Relaxed structures: AuCu7Sn8

One point defect at a time was put into AuCu7Sn8: Cu vacancy (site 2 of 4); Cu vacancy (site 4 of 4). The perfect cell has 48 atoms. Its lattice was held, and the atoms relaxed.

AuCu7Sn8 (P-3m1), relaxed in r2SCAN:
{"group": "P-3m1", "cell": {"a": 4.169, "c": 20.302}, "sites": [["Au", "1b", 0, 0, 0.5], ["Cu", "1a", 0, 0, 0], ["Cu", "2c", 0, 0, 0.1227], ["Cu", "2c", 0, 0, 0.2455], ["Cu", "2c", 0, 0, 0.3678], ["Sn", "2d", "1/3", "2/3", 0.0615], ["Sn", "2d", "1/3", "2/3", 0.3062], ["Sn", "2d", "1/3", "2/3", 0.5726], ["Sn", "2d", "1/3", "2/3", 0.8159]]}

AuCu7Sn8 (P-3m1), relaxed in PBEsol:
{"group": "P-3m1", "cell": {"a": 4.148, "c": 20.161}, "sites": [["Au", "1b", 0, 0, 0.5], ["Cu", "1a", 0, 0, 0], ["Cu", "2c", 0, 0, 0.1228], ["Cu", "2c", 0, 0, 0.2455], ["Cu", "2c", 0, 0, 0.3679], ["Sn", "2d", "1/3", "2/3", 0.1841], ["Sn", "2d", "1/3", "2/3", 0.4276], ["Sn", "2d", "1/3", "2/3", 0.6939], ["Sn", "2d", "1/3", "2/3", 0.9385]]}

AuCu7Sn8 (P-3m1), relaxed in r2SCAN+rVV10:
{"group": "P-3m1", "cell": {"a": 4.148, "c": 20.207}, "sites": [["Au", "1b", 0, 0, 0.5], ["Cu", "1a", 0, 0, 0], ["Cu", "2c", 0, 0, 0.1227], ["Cu", "2c", 0, 0, 0.2455], ["Cu", "2c", 0, 0, 0.3679], ["Sn", "2d", "1/3", "2/3", 0.184], ["Sn", "2d", "1/3", "2/3", 0.4273], ["Sn", "2d", "1/3", "2/3", 0.6937], ["Sn", "2d", "1/3", "2/3", 0.9385]]}

A neutral Cu vacancy (site 2 of 4) in AuCu7Sn8 (P-3m1), 48-atom cell, relaxed in r2SCAN:
{"group": "P31m", "cell": {"a": 7.221, "c": 20.302}, "sites": [["Au", "1a", 0, 0, 0.4999], ["Au", "2b", "1/3", "2/3", 0.4993], ["Cu", "1a", 0, 0, 0.1235], ["Cu", "1a", 0, 0, 0.3668], ["Cu", "1a", 0, 0, 0.6317], ["Cu", "1a", 0, 0, 0.7545], ["Cu", "1a", 0, 0, 0.8776], ["Cu", "1a", 0, 0, 0], ["Cu", "2b", "1/3", "2/3", 0.0007], ["Cu", "2b", "1/3", "2/3", 0.1234], ["Cu", "2b", "1/3", "2/3", 0.2456], ["Cu", "2b", "1/3", "2/3", 0.3674], ["Cu", "2b", "1/3", "2/3", 0.632], ["Cu", "2b", "1/3", "2/3", 0.7545], ["Cu", "2b", "1/3", "2/3", 0.8775], ["Sn", "3c", 0, 0.3222, 0.1857], ["Sn", "3c", 0, 0.3333, 0.4261], ["Sn", "3c", 0, 0.3334, 0.6934], ["Sn", "3c", 0, 0.3338, 0.9391], ["Sn", "3c", 0, 0.666, 0.5719], ["Sn", "3c", 0, 0.6667, 0.8163], ["Sn", "3c", 0, 0.6667, 0.063], ["Sn", "3c", 0, 0.678, 0.3045]]}

A neutral Cu vacancy (site 2 of 4) in AuCu7Sn8 (P-3m1), 48-atom cell, relaxed in PBEsol:
{"group": "P31m", "cell": {"a": 7.185, "c": 20.161}, "sites": [["Au", "1a", 0, 0, 0.4998], ["Au", "2b", "1/3", "2/3", 0.4993], ["Cu", "1a", 0, 0, 0], ["Cu", "1a", 0, 0, 0.1237], ["Cu", "1a", 0, 0, 0.3668], ["Cu", "1a", 0, 0, 0.6316], ["Cu", "1a", 0, 0, 0.7545], ["Cu", "1a", 0, 0, 0.8776], ["Cu", "2b", "1/3", "2/3", 0.0007], ["Cu", "2b", "1/3", "2/3", 0.1235], ["Cu", "2b", "1/3", "2/3", 0.2457], ["Cu", "2b", "1/3", "2/3", 0.3673], ["Cu", "2b", "1/3", "2/3", 0.6318], ["Cu", "2b", "1/3", "2/3", 0.7545], ["Cu", "2b", "1/3", "2/3", 0.8775], ["Sn", "3c", 0, 0.3219, 0.186], ["Sn", "3c", 0, 0.3333, 0.4263], ["Sn", "3c", 0, 0.3334, 0.6935], ["Sn", "3c", 0, 0.3337, 0.9392], ["Sn", "3c", 0, 0.6661, 0.5716], ["Sn", "3c", 0, 0.6666, 0.0629], ["Sn", "3c", 0, 0.6667, 0.8163], ["Sn", "3c", 0, 0.6786, 0.3041]]}

A neutral Cu vacancy (site 4 of 4) in AuCu7Sn8 (P-3m1), 48-atom cell, relaxed in r2SCAN:
{"group": "P-31m", "cell": {"a": 7.221, "c": 20.302}, "sites": [["Au", "1b", 0, 0, 0.5], ["Au", "2d", "1/3", "2/3", 0.5], ["Cu", "2c", "1/3", "2/3", 0], ["Cu", "2e", 0, 0, 0.122], ["Cu", "2e", 0, 0, 0.2456], ["Cu", "2e", 0, 0, 0.3675], ["Cu", "4h", "1/3", "2/3", 0.1222], ["Cu", "4h", "1/3", "2/3", 0.2449], ["Cu", "4h", "1/3", "2/3", 0.3677], ["Sn", "6k", 0, 0.3224, 0.9403], ["Sn", "6k", 0, 0.3333, 0.4274], ["Sn", "6k", 0, 0.3334, 0.1826], ["Sn", "6k", 0, 0.3337, 0.6942]]}

A neutral Cu vacancy (site 4 of 4) in AuCu7Sn8 (P-3m1), 48-atom cell, relaxed in PBEsol:
{"group": "P-31m", "cell": {"a": 7.185, "c": 20.161}, "sites": [["Au", "1b", 0, 0, 0.5], ["Au", "2d", "1/3", "2/3", 0.5], ["Cu", "2c", "1/3", "2/3", 0], ["Cu", "2e", 0, 0, 0.1219], ["Cu", "2e", 0, 0, 0.2455], ["Cu", "2e", 0, 0, 0.3676], ["Cu", "4h", "1/3", "2/3", 0.1221], ["Cu", "4h", "1/3", "2/3", 0.2449], ["Cu", "4h", "1/3", "2/3", 0.3677], ["Sn", "6k", 0, 0.3219, 0.9406], ["Sn", "6k", 0, 0.3333, 0.4276], ["Sn", "6k", 0, 0.3336, 0.1825], ["Sn", "6k", 0, 0.3336, 0.6943]]}

A neutral Cu vacancy (site 4 of 4) in AuCu7Sn8 (P-3m1), 48-atom cell, relaxed in r2SCAN+rVV10:
{"group": "P-31m", "cell": {"a": 7.184, "c": 20.207}, "sites": [["Au", "1b", 0, 0, 0.5], ["Au", "2d", "1/3", "2/3", 0.5], ["Cu", "2c", "1/3", "2/3", 0], ["Cu", "2e", 0, 0, 0.1219], ["Cu", "2e", 0, 0, 0.2455], ["Cu", "2e", 0, 0, 0.3675], ["Cu", "4h", "1/3", "2/3", 0.1221], ["Cu", "4h", "1/3", "2/3", 0.2449], ["Cu", "4h", "1/3", "2/3", 0.3677], ["Sn", "6k", 0, 0.3219, 0.9405], ["Sn", "6k", 0, 0.3333, 0.4274], ["Sn", "6k", 0, 0.3334, 0.1826], ["Sn", "6k", 0, 0.3337, 0.6942]]}
